Computed properties of Mn3Cu2IrSi6 (C2/m)

This crystal was built from MnCoSi2 (P4/mmm) by replacing 33.3% of the Co by Ir in an ordered pattern, then replacing Co by Cu.

How was it computed?
Our DFT code relaxed the cell in r2SCAN, with our DFT code's soft PAW datasets, plane waves to 500 eV, Gaussian smearing of 0.1 eV. A copy was also relaxed with the hybrid HSE06 (our DFT code).

Computing times, on virtual CPUs of a shared AMD EPYC server
Method | k-points | One run
r2SCAN (our DFT code) | 7×7×5 | 2.1 min on 1 CPU
r2SCAN-L (VASP) | 7×7×5 | not given
r2SCAN+rVV10 (our DFT code) | 7×7×5 | 50 s on 1 CPU
HSE06 (our DFT code) | 7×7×5 | 89 s on 6 CPUs
One run is the wall time to compute the 12-atom cell from scratch, at fixed geometry with those k-points, plus any analysis of its bands, orbitals and charges, which differs between methods.

The properties listed below are for a state with no moment on Mn. The formation energy's elemental references include antiferromagnetic fcc Mn. HSE06 tends to make a metal's bands too wide and its moments too large, so a GGA is often nearer to measurement. The density of states is a broadened average over interpolated bands, and can be 20% or more from the value at the Fermi level itself.

Where are the atoms?
data_Mn3Cu2IrSi6
_symmetry_space_group_name_H-M 'C2/m'
_symmetry_Int_Tables_number 12
_cell_length_a 8.063
_cell_length_b 5.659
_cell_length_c 6.283
_cell_angle_alpha 90
_cell_angle_beta 106.44
_cell_angle_gamma 90
loop_
_atom_site_label
_atom_site_fract_x
_atom_site_fract_y
_atom_site_fract_z
Si1 0.4169 0.2432 0.1613
Si2 0.25 0.25 0.5
Mn1 0.168 0 0.1628
Mn2 0 0.5 0.5
Ir1 0 0 0.5
Cu1 0.6741 0 0.1746

What is known of its stability?
At 0 K, PBEsol in our DFT code finds no imaginary vibration at the zone centre, though the machine-learned potential SevenNet-0 finds it unstable, with imaginary vibration in a supercell of 48 atoms (down to 71i cm⁻¹).

What does the calculation predict?
Property | Method and value
Formation energy (eV/atom) | r2SCAN gives −0.016, HSE06 gives 0.296
Volume per atom (Å³) | r2SCAN gives 11.45, HSE06 gives 11.39
Bulk modulus (GPa) | r2SCAN gives 217, HSE06 gives 219
Density of states within 0.4 eV of E_F (states/eV per atom) | r2SCAN gives 0.46, HSE06 gives 0.26

It has no band gap in r2SCAN, and the states at the Fermi level are mainly Mn d. It has none in HSE06 either. PBEsol in our DFT code disagrees on the formation energy, giving −0.241 eV/atom. The machine-learned potential SevenNet-0 disagrees on the formation energy, giving −0.239 eV/atom. The hybrid HSE12s in our DFT code has no result, as it relaxes the crystal to another structure.